Relaxed structures: RuCoAl4

Films of RuCoAl4 with (11-20) faces were cut to different thicknesses. Each has the bulk's composition, and bare surfaces. Indices refer to the conventional cell of the ordered crystal (R-3m). On the cubic axes of the simpler crystal in which Co and Ru aren't told apart, (11-20) is of the type {110}. The in-plane lattice was held at the bulk's, and all atoms relaxed.

The (11-20) surface of RuCoAl4 (R-3m), 4.0 Å film, relaxed in PBEsol (VASP):
12
Lattice="7.0097 -0.0002 0 -2.3234 6.5928 0 0 0 15.0178" pbc="T T F"
Ru -1.162 3.296 6.379
Al 3.518 2.344 6.462
Al 1.168 4.249 6.462
Co 3.505 0 6.808
Al 5.724 0.814 6.774
Al -1.037 5.779 6.774
Al 0.124 2.483 8.243
Co 2.343 3.296 8.21
Al 4.562 4.11 8.243
Ru 0 0 8.639
Al 2.33 0.952 8.556
Al 2.356 5.64 8.556

The (11-20) surface of RuCoAl4 (R-3m), 4.0 Å film, relaxed in PBE (CP2K):
12
Lattice="7.0714 0.0002 0 -2.3435 6.6498 0 0 0 15.0178" pbc="T T F"
Ru -1.172 3.325 6.352
Al 3.548 2.371 6.461
Al 1.18 4.279 6.461
Co 3.536 0 6.782
Al 5.777 0.823 6.78
Al -1.049 5.827 6.78
Al 0.122 2.502 8.237
Co 2.364 3.325 8.235
Al 4.606 4.148 8.237
Al 2.352 0.954 8.556
Al 2.376 5.696 8.556
Ru 0 0 8.666

The (11-20) surface of RuCoAl4 (R-3m), 6.1 Å film, relaxed in PBEsol (VASP):
18
Lattice="7.0097 -0.0002 0 -2.3234 6.5928 0 0 0 17.0355" pbc="T T F"
Ru -1.162 3.296 6.388
Co 3.505 0 6.534
Al 5.746 0.847 6.61
Al -1.06 5.745 6.61
Al 3.533 2.426 6.667
Al 1.154 4.167 6.667
Ru 0 0 8.518
Al 2.401 0.814 8.518
Al -0.058 2.548 8.518
Co 2.343 3.296 8.518
Al 4.745 4.045 8.518
Al 2.285 5.779 8.518
Al 5.746 0.847 10.425
Al 3.533 2.426 10.369
Al 1.154 4.167 10.369
Al -1.06 5.745 10.425
Co 3.505 0 10.502
Ru -1.162 3.296 10.648

The (11-20) surface of RuCoAl4 (R-3m), 8.1 Å film, relaxed in PBEsol (VASP):
24
Lattice="7.0097 -0.0002 0 -2.3234 6.5928 0 0 0 19.0533" pbc="T T F"
Ru -1.162 3.296 6.341
Co 3.505 0 6.607
Al 5.735 0.837 6.604
Al 3.517 2.402 6.622
Al 1.169 4.191 6.622
Al -1.049 5.756 6.604
Al -0.015 2.527 8.421
Al 4.702 4.066 8.421
Ru 0 0 8.503
Co 2.343 3.296 8.461
Al 2.388 0.819 8.57
Al 2.298 5.774 8.57
Al 3.46 2.478 10.483
Al 1.226 4.115 10.483
Co 3.505 0 10.593
Al 5.863 0.769 10.633
Ru -1.162 3.296 10.55
Al -1.177 5.823 10.633
Al 2.331 0.895 12.432
Al 0.113 2.459 12.449
Co 2.343 3.296 12.446
Al 4.573 4.133 12.449
Al 2.355 5.698 12.432
Ru 0 0 12.712
